Relaxed structures: Cu6AlSn

In Cu6AlSn, every Sn atom was replaced by Ga, Ge or Pb. Each began in the structure of Cu6AlSn, and the atoms and the lattice relaxed within its symmetry.

Cu6AlGa (Pmm2), held on the lattice of Cu6AlSn, relaxed in PBEsol (VASP):
{"group": "Pmm2", "cell": {"a": 4.239, "b": 5.317, "c": 4.589}, "sites": [["Al", "1d", 0.5, 0.5, 0.331], ["Cu", "1b", 0, 0.5, 0.6686], ["Cu", "1c", 0.5, 0, 0.3309], ["Cu", "2g", 0, 0.252, 0.1656], ["Cu", "2h", 0.5, 0.2497, 0.8356], ["Ga", "1a", 0, 0, 0.6671]]}
